Be2TaVC2 (P-6m2)

Be2TaVC2 was modelled from Be2TaVB2 (P-6m2; itself made from BeTaB by substitution) by replacing B by C.

The geometry is from PBEsol (VASP, 520 eV cutoff) under symmetry constraints. Values from the machine-learned potential MACE-MPA-0 follow a separate relaxation.

Computing times, on virtual CPUs of a shared server
Method | k-points | One run
PBEsol (VASP) | 13×13×6 | 85 s on 1 CPU
MACE-MPA-0 | n/a | under 1 s on 1 CPU
One run is the wall time to compute the 6-atom cell from scratch, at fixed geometry with those k-points, plus any analysis of its bands, orbitals and charges, which differs between methods.

The density of states is a broadened average over interpolated bands, and can be 20% or more from the value at the Fermi level itself. The formation energy's elemental references include diamond-cubic C.

data_Be2TaVC2
_symmetry_space_group_name_H-M 'P-6m2'
_symmetry_Int_Tables_number 187
_cell_length_a 3.069
_cell_length_b 3.069
_cell_length_c 6.253
_cell_angle_alpha 90
_cell_angle_beta 90
_cell_angle_gamma 120
loop_
_atom_site_label
_atom_site_fract_x
_atom_site_fract_y
_atom_site_fract_z
Be1 0.6667 0.3333 0.2307
C1 0.3333 0.6667 0.2464
V1 0 0 0
Ta1 0 0 0.5

At 0 K, MACE-MPA-0 finds no imaginary vibration in a supercell of 24 atoms.

Method | Formation energy (eV/atom) | Volume per atom (Å³) | Bulk modulus (GPa) | Density of states at E_F (states/eV per atom)
PBEsol | −0.242 | 8.50 | n/a | 0.46
MACE-MPA-0 | −0.293 | 8.48 | 301 | n/a

It has no band gap in PBEsol, and the states at the Fermi level are mainly V d.